Relaxed structures: SrPt4Ga2

One point defect at a time was put into SrPt4Ga2: Sr vacancy; B interstitial. The perfect cell has 28 atoms. Its lattice was held, and the atoms relaxed.

A neutral Sr vacancy in SrPt4Ga2 (P42/mnm), 28-atom cell, relaxed in r2SCAN:
{"group": "Immm", "cell": {"a": 8.003, "b": 11.13, "c": 11.13}, "sites": [["Ga", "4i", 0, 0, 0.2172], ["Ga", "4j", 0, 0.5, 0.2217], ["Ga", "8n", 0.2412, 0.2185, 0], ["Pt", "8l", 0, 0.2164, 0.3746], ["Pt", "8l", 0, 0.2903, 0.1279], ["Pt", "16o", 0.2499, 0.3713, 0.286], ["Sr", "2b", 0, 0.5, 0.5], ["Sr", "4f", 0.2339, 0, 0.5]]}

A neutral Sr vacancy in SrPt4Ga2 (P42/mnm), 28-atom cell, relaxed in PBEsol:
{"group": "Immm", "cell": {"a": 8.002, "b": 11.034, "c": 11.034}, "sites": [["Ga", "4i", 0, 0, 0.221], ["Ga", "4j", 0, 0.5, 0.221], ["Ga", "8n", 0.2423, 0.2176, 0], ["Pt", "8l", 0, 0.2163, 0.3738], ["Pt", "8l", 0, 0.2877, 0.1282], ["Pt", "16o", 0.2492, 0.371, 0.2843], ["Sr", "2b", 0, 0.5, 0.5], ["Sr", "4f", 0.2338, 0, 0.5]]}

A neutral B interstitial in SrPt4Ga2 (P42/mnm), 28-atom cell, relaxed in r2SCAN:
29
Lattice="0 0 8.0029 7.8704 0 4.0015 0 7.8704 4.0015" pbc="T T T"
Pt 2.745 0.57 2.001
Pt 0.749 2.45 2.001
Pt 4.632 1.252 3.976
Ga 2.236 2.129 4.022
Pt 1.357 4.537 3.965
Pt 2.727 0.648 6.002
Ga 6.045 1.579 6.002
Pt 0.661 2.622 6.002
B 6.94 3.626 6.002
Sr 3.956 3.902 6.002
Ga 1.798 6.024 6.002
Pt 4.632 1.252 8.028
Ga 2.236 2.129 7.982
Pt 6.635 3.273 7.992
Pt 1.357 4.537 8.039
Ga 5.747 5.696 8.018
Pt 3.334 6.534 7.977
Sr 0.092 7.855 7.969
Ga 6.163 1.676 10.004
Sr 3.99 3.864 10.004
Pt 7.272 5.179 10.004
Ga 1.93 6.111 10.004
Pt 5.227 7.128 10.004
Pt 6.635 3.273 12.015
Ga 5.747 5.696 11.989
Pt 3.334 6.534 12.03
Sr 0.092 7.855 12.038
Pt 7.352 5.59 14.005
Pt 5.224 7.206 14.005

A neutral B interstitial in SrPt4Ga2 (P42/mnm), 28-atom cell, relaxed in PBEsol:
29
Lattice="0 0 8.0025 7.8021 0 4.0012 0 7.8021 4.0012" pbc="T T T"
Pt 2.724 0.578 2.001
Pt 0.754 2.466 2.001
Pt 4.602 1.221 3.975
Ga 2.22 2.118 4.02
Pt 1.318 4.512 3.959
Pt 2.722 0.655 6.002
Ga 6.003 1.552 6.002
Pt 0.673 2.621 6.002
B 6.848 3.603 6.002
Sr 3.919 3.864 6.002
Ga 1.776 5.97 6.002
Pt 4.602 1.221 8.029
Ga 2.22 2.118 7.983
Pt 6.594 3.224 7.994
Pt 1.318 4.512 8.044
Ga 5.697 5.635 8.012
Pt 3.295 6.496 7.971
Sr 0.097 7.787 7.966
Ga 6.124 1.654 10.003
Sr 3.963 3.822 10.003
Pt 7.194 5.115 10.003
Ga 1.928 6.059 10.003
Pt 5.16 7.048 10.003
Pt 6.594 3.224 12.013
Ga 5.697 5.635 11.994
Pt 3.295 6.496 12.035
Sr 0.097 7.787 12.04
Pt 7.291 5.553 14.004
Pt 5.162 7.133 14.004
